Relaxed structures: ScAlO3

Biaxial strain was applied to ScAlO3 in the (11-20) plane. Positive strain is tensile. The atoms and the rest of the lattice relaxed, so that the only stress is the imposed one.

ScAlO3 (R32), -1.5% biaxial strain in the (11-20) plane, relaxed in PBEsol (Quantum ESPRESSO):
{"group": "C2", "cell": {"a": 8.64, "b": 5.123, "c": 5.304, "beta": 122.88}, "sites": [["Al", "4c", 0.1022, 0.9997, 0.3097], ["O", "2a", 0, 0.2784, 0], ["O", "2b", 0, 0.174, 0.5], ["O", "4c", 0.1406, 0.8591, 0.9987], ["O", "4c", 0.1636, 0.6632, 0.4991], ["Sc", "4c", 0.1058, 0.5017, 0.8209]]}

ScAlO3 (R32), -0.75% biaxial strain in the (11-20) plane, relaxed in PBEsol (Quantum ESPRESSO):
{"group": "C2", "cell": {"a": 8.706, "b": 5.094, "c": 5.345, "beta": 122.88}, "sites": [["Al", "4c", 0.1025, 0.9999, 0.3092], ["O", "2a", 0, 0.2799, 0], ["O", "2b", 0, 0.1735, 0.5], ["O", "4c", 0.1407, 0.8592, 0.9994], ["O", "4c", 0.1636, 0.6633, 0.4996], ["Sc", "4c", 0.1059, 0.5009, 0.8197]]}

ScAlO3 (R32), +0.75% biaxial strain in the (11-20) plane, relaxed in PBEsol (Quantum ESPRESSO):
{"group": "C2", "cell": {"a": 8.837, "b": 5.035, "c": 5.426, "beta": 122.88}, "sites": [["Al", "4c", 0.1034, 0.0001, 0.3083], ["O", "2a", 0, 0.2829, 0], ["O", "2b", 0, 0.1725, 0.5], ["O", "4c", 0.1408, 0.8594, 0.0007], ["O", "4c", 0.1635, 0.6637, 0.5004], ["Sc", "4c", 0.1064, 0.4991, 0.8174]]}

ScAlO3 (R32), +1.5% biaxial strain in the (11-20) plane, relaxed in PBEsol (Quantum ESPRESSO):
{"group": "C2", "cell": {"a": 8.903, "b": 5.006, "c": 5.466, "beta": 122.88}, "sites": [["Al", "4c", 0.1039, 0.0003, 0.3078], ["O", "2a", 0, 0.2844, 0], ["O", "2b", 0, 0.1722, 0.5], ["O", "4c", 0.1409, 0.8594, 0.0014], ["O", "4c", 0.1634, 0.6638, 0.5008], ["Sc", "4c", 0.1067, 0.4982, 0.8163]]}

ScAlO3 (R32), +1.5% biaxial strain in the (11-20) plane, other dimensions held, relaxed in PBEsol (Quantum ESPRESSO):
{"group": "C2", "cell": {"a": 8.903, "b": 5.064, "c": 5.466, "beta": 122.88}, "sites": [["Al", "4c", 0.1034, 0.0001, 0.308], ["O", "2a", 0, 0.283, 0], ["O", "2b", 0, 0.1731, 0.5], ["O", "4c", 0.1409, 0.8592, 0.0008], ["O", "4c", 0.1633, 0.6636, 0.5005], ["Sc", "4c", 0.1064, 0.499, 0.8172]]}
